Relaxed structures: GaAlP2

One point defect at a time was put into GaAlP2: P vacancy (site 6 of 6); Al vacancy (site 2 of 3); P interstitial. The perfect cell has 36 atoms. Its lattice was held, and the atoms relaxed.

A neutral P vacancy (site 6 of 6) in GaAlP2 (P3m1), 36-atom cell, spin-polarized, relaxed in PBEsol (VASP):
{"group": "P31m", "cell": {"a": 6.662, "c": 18.991}, "sites": [["Al", "1a", 0, 0, 0.3317], ["Al", "2b", "1/3", "2/3", 0.3351], ["Al", "3c", 0, 0.3286, 0.5034], ["Al", "3c", 0, 0.3366, 0.1643], ["Ga", "1a", 0, 0, 0.0005], ["Ga", "1a", 0, 0, 0.683], ["Ga", "2b", "1/3", "2/3", 0.668], ["Ga", "2b", "1/3", "2/3", 0.993], ["Ga", "3c", 0, 0.3087, 0.8263], ["P", "1a", 0, 0, 0.1247], ["P", "1a", 0, 0, 0.4574], ["P", "2b", "1/3", "2/3", 0.1195], ["P", "2b", "1/3", "2/3", 0.4615], ["P", "2b", "1/3", "2/3", 0.7912], ["P", "3c", 0, 0.326, 0.9525], ["P", "3c", 0, 0.3262, 0.6297], ["P", "3c", 0, 0.3358, 0.2906]]}

A neutral Al vacancy (site 2 of 3) in GaAlP2 (P3m1), 36-atom cell, spin-polarized, relaxed in PBEsol (VASP):
{"group": "P31m", "cell": {"a": 6.662, "c": 18.991}, "sites": [["Al", "1a", 0, 0, 0.1658], ["Al", "2b", "1/3", "2/3", 0.1686], ["Al", "2b", "1/3", "2/3", 0.4971], ["Al", "3c", 0, 0.6709, 0.3378], ["Ga", "1a", 0, 0, 0.8326], ["Ga", "2b", "1/3", "2/3", 0.8306], ["Ga", "3c", 0, 0.6655, 0.9994], ["Ga", "3c", 0, 0.6743, 0.6624], ["P", "1a", 0, 0, 0.2903], ["P", "1a", 0, 0, 0.614], ["P", "1a", 0, 0, 0.9575], ["P", "2b", "1/3", "2/3", 0.2944], ["P", "2b", "1/3", "2/3", 0.6234], ["P", "2b", "1/3", "2/3", 0.956], ["P", "3c", 0, 0.665, 0.1243], ["P", "3c", 0, 0.6688, 0.7888], ["P", "3c", 0, 0.6962, 0.4624]]}

A neutral P interstitial in GaAlP2 (P3m1), 36-atom cell, relaxed in PBEsol (VASP):
37
Lattice="0 6.6618 0 -5.7693 -3.3309 0 0 0 18.9914" pbc="T T T"
Ga -5.734 1.036 0.031
Ga -1.882 1.027 0.037
Ga -3.815 4.358 0.031
P -5.728 1.034 2.377
P -1.877 1.023 2.385
P -3.812 4.352 2.377
Al -3.808 -0.087 3.157
Al -5.726 3.245 3.196
Al -1.881 3.25 3.157
P -3.808 -0.093 5.512
P -1.877 3.253 5.512
P -5.721 3.242 5.563
Al -5.722 1.005 6.339
Al -1.899 1.035 6.297
Al -3.784 4.361 6.339
P -1.938 1.058 8.646
P -5.708 1.002 8.705
P -3.774 4.351 8.706
Al -0.014 6.609 9.376
Al -3.791 -0.101 9.531
Al -1.86 3.242 9.531
P -5.68 -2.168 11.517
P -1.013 5.914 11.517
P -3.878 0.06 11.919
P -2.042 3.24 11.919
Ga -3.77 -2.131 12.786
Ga -2.039 1.119 12.818
Ga -0.09 4.242 12.786
P -5.734 1.021 15.109
P -1.874 1.023 15.124
P -3.803 4.366 15.109
Ga -3.81 -0.084 15.899
Ga -5.718 3.242 15.875
Ga -1.883 3.253 15.899
P -3.809 -0.078 18.247
P -1.889 3.248 18.247
P -5.734 3.251 18.226
